Crystal record: TlPF6 (R-3)

This crystal was modelled from TlAsF6 (R-3) by replacing As by P.

r2SCAN: meta-GGA DFT (our DFT code), gave the structure
HSE06: hybrid DFT (our DFT code), relaxed for itself
PBEsol: plane-wave DFT (our DFT code), relaxed for itself

Computing times, on virtual CPUs of a shared AMD EPYC server
Method | k-points | One run
r2SCAN (our DFT code) | 5×5×5 | 20 s on 1 CPU
PBEsol (our DFT code) | 5×5×5 | 15 s on 1 CPU
r2SCAN+SOC (our DFT code) | 5×5×5 | 35 s on 1 CPU
MS-B86bl (VASP) | 5×5×5 | not given
DD-RSH-CAM (VASP) | 3×3×3 | not given
HSE06 (our DFT code) | 3×3×3 | 19 s on 1 CPU
One run is the wall time to compute the 8-atom cell from scratch, at fixed geometry with those k-points, plus any analysis of its bands, orbitals and charges, which differs between methods. One run of DD-RSH-CAM (VASP) leaves out the run for its permittivity. Semilocal runs correct the energies, forces and stresses of HSE06 (our DFT code) for a coarse k-mesh, and a single run's time leaves them out.

Spin-orbit coupling is left out of the properties listed below, though the crystal holds Tl. The formation energy's elemental references include orthorhombic P. The HSE06 k-mesh is coarse, which can put its gap about 0.05 eV off.

Band gap (eV): r2SCAN gives 6.64, HSE06 gives 7.50, PBEsol gives 6.06
Formation energy (eV/atom): r2SCAN gives −2.708, HSE06 gives −2.646, PBEsol gives −2.531
Volume per atom (Å³): r2SCAN gives 14.39, HSE06 gives 16.01, PBEsol gives 14.93
Mean static permittivity: r2SCAN gives 8.8
Bulk modulus (GPa): HSE06 gives 12, PBEsol gives 14

In r2SCAN the gap is indirect; the valence edge is mainly Tl s and F p. Local-orbital LDA in the program CP2K disagrees on the volume per atom, giving 13.09 Å³. The hybrid DD-RSH-CAM in the program VASP disagrees on the band gap, giving 9.63 eV.

A sample of this composition has been made, with a cell that fits Fm-3m (Mazej et al., 2008).

At 0 K, r2SCAN finds no imaginary vibration at the zone centre.

The crystal is trigonal (R-3). Its primitive cell in extended XYZ format, in Å:
8
Lattice="0.617 -3.1966 3.6643 -4.9013 -0.0614 0 0.617 -3.1966 -3.6643" pbc="T T T"
F -3.098 -3.589 0.944
F -0.569 -2.866 -0.944
F -2.608 -3.867 -1.269
F -1.059 -2.587 1.269
F -1.186 -4.675 0.326
F -2.481 -1.78 -0.326
P -1.834 -3.227 0
Tl 0 0 0